Magnetic moments of HfV4Bi9 (P4/n)

The starting structure is that of Hf5Sb9 (P4/n), with the Hf on one of its sites replaced by V, and Sb replaced by Bi.

Method
VASP relaxed the atoms and the lattice in PBE, with PBE PAW potentials (V_pv, Hf_pv, Bi), a 520 eV cutoff, Gaussian smearing of 0.1 eV and 3×3×3 k-points along the computed cell's own vectors. The spins are collinear and spin–orbit coupling is left out, so no moment has an orbital part. An atom's moment is the part within a sphere round it, so the atoms' moments needn't add up to the cell's. In a test, such moments on V to Ni lay typically 0.2 to 0.4 μB from measured ordered moments. In a test, a search of spin orders like the one below ended with antiparallel spins for three in four known antiferromagnets, and with parallel ones for seven in eight ferromagnets.

Computing times, on virtual CPUs of a shared Intel Xeon server
Method | k-points | Work | Runs | Total CPU time
PBE (VASP) | 3×3×3 | 1 cell of 28 atoms, relaxed | 7 | 5.2 h
A total includes any relaxation, mostly from another method's geometry, and further runs for band edges, spin states, other properties or references, whose cells and meshes can differ.

The PBE formation energy is against the pure elements, each relaxed by the same method, and has no fitted corrections. In a test on known compounds, such values lay typically 0.05 eV per atom from measured enthalpies, and over 0.18 in one case of ten.

Results
Property | Method and value
Net spin moment of the 28-atom cell | PBE gives 0.00 μB
Formation energy | PBE gives 0.230 eV/atom
Volume | PBE gives 25.12 Å³ per atom

In PBE the state given has antiparallel spins that cancel, and no gap or one of under 0.1 eV. Its spins started with sizes of 2.5 μB on V. The crystal was first relaxed from a start with parallel spins, and two other patterns of signs were then tried at that geometry. The lower lay 58 meV per atom of V below the first state, so it was relaxed in its turn and is the one given. The first had parallel spins, with a net moment of 12.45 μB for this cell. An order that wasn't tried may lie lower. The relaxation kept the symmetry of the atoms and their starting spins. Any distortions of under 0.02 Å were then averaged out.

As the formation energy is positive, the crystal is unstable against its elements in this method.

Structure
The crystal is tetragonal (P4/n). Its 28-atom cell in JSON:
{"lattice_angstrom": [[9.0334, 0.0, 0.0], [0.0, 9.0334, 0.0], [0.0, 0.0, 8.619]], "species": ["V", "V", "V", "V", "V", "V", "V", "V", "Hf", "Hf", "Bi", "Bi", "Bi", "Bi", "Bi", "Bi", "Bi", "Bi", "Bi", "Bi", "Bi", "Bi", "Bi", "Bi", "Bi", "Bi", "Bi", "Bi"], "fractional": [[0.788, 0.1162, 0.2677], [0.712, 0.3838, 0.7323], [0.3838, 0.288, 0.2677], [0.212, 0.8838, 0.2677], [0.288, 0.6162, 0.7323], [0.1162, 0.212, 0.7323], [0.6162, 0.712, 0.2677], [0.8838, 0.788, 0.7323], [0.0, 0.5, 0.248], [0.5, 0.0, 0.752], [0.2443, 0.4295, 0.9978], [0.4295, 0.7557, 0.0022], [0.0966, 0.1888, 0.3765], [0.8112, 0.0966, 0.6235], [0.4034, 0.3112, 0.6235], [0.6888, 0.4034, 0.3765], [0.7557, 0.5705, 0.9978], [0.5, 0.0, 0.3884], [0.5966, 0.6888, 0.6235], [0.7443, 0.9295, 0.0022], [0.5705, 0.2443, 0.0022], [0.2557, 0.0705, 0.0022], [0.3112, 0.5966, 0.3765], [0.0, 0.5, 0.6116], [0.0705, 0.7443, 0.9978], [0.1888, 0.9034, 0.6235], [0.9295, 0.2557, 0.9978], [0.9034, 0.8112, 0.3765]]}

Spin moments in μB, in the same order of atoms:
PBE: 2.04 2.04 −2.04 2.04 2.04 −2.04 −2.04 −2.04 0.00 0.00 0.03 −0.03 −0.01 0.01 −0.01 0.01 0.03 0.00 −0.01 0.03 −0.03 0.03 0.01 0.00 −0.03 0.01 −0.03 −0.01